Relaxed structures: ZnSnPAs

Films of ZnSnPAs with (11-20) faces were cut to different thicknesses. Each has the bulk's composition, and bare surfaces. Indices refer to the conventional cell of the ordered crystal (R3m). The in-plane lattice was held at the bulk's, and all atoms relaxed.

The (11-20) surface of ZnSnPAs (R3m), 4.1 Å film, relaxed in PBE (GPAW):
8
Lattice="7.0947 -0.0008 0 -2.4086 6.7438 0 0 0 15.0692" pbc="T T F"
As 5.849 1.067 6.109
P 0.883 4.257 6.479
Sn 1.396 6.647 7.119
Zn -1.13 3.201 7.322
Zn -2.335 6.573 7.747
Sn 2.6 3.275 7.95
P 2.087 0.885 8.59
As 4.644 4.439 8.96

The (11-20) surface of ZnSnPAs (R3m), 6.2 Å film, relaxed in PBE (GPAW):
12
Lattice="7.0947 -0.0008 0 -2.4086 6.7438 0 0 0 17.1384" pbc="T T F"
As 6.005 0.89 6.213
P 1.092 4.157 6.356
Sn 1.339 6.612 6.84
Zn -1.045 3.247 6.939
Zn 6.715 0.16 8.569
P 2.04 0.874 8.569
Sn 2.254 3.499 8.569
As 4.703 4.427 8.569
Zn -1.045 3.247 10.2
Sn 1.339 6.612 10.299
P 1.092 4.157 10.782
As 6.005 0.89 10.926

The (11-20) surface of ZnSnPAs (R3m), 8.3 Å film, relaxed in PBE (GPAW):
16
Lattice="7.0947 -0.0008 0 -2.4086 6.7438 0 0 0 19.2077" pbc="T T F"
As 6.021 0.911 6.093
P 1.065 4.164 6.444
Sn 1.438 6.622 6.906
Zn -1.058 3.173 7.039
Zn 6.842 0.08 8.373
P 2.117 0.833 8.55
Sn 2.325 3.437 8.522
As 4.747 4.381 8.686
As 5.951 1.009 10.522
Sn 3.529 0.065 10.686
P 0.912 4.205 10.658
Zn 5.638 3.452 10.835
Zn -2.262 6.545 12.168
Sn 2.642 3.25 12.302
P 2.269 0.792 12.764
As 4.817 4.282 13.115
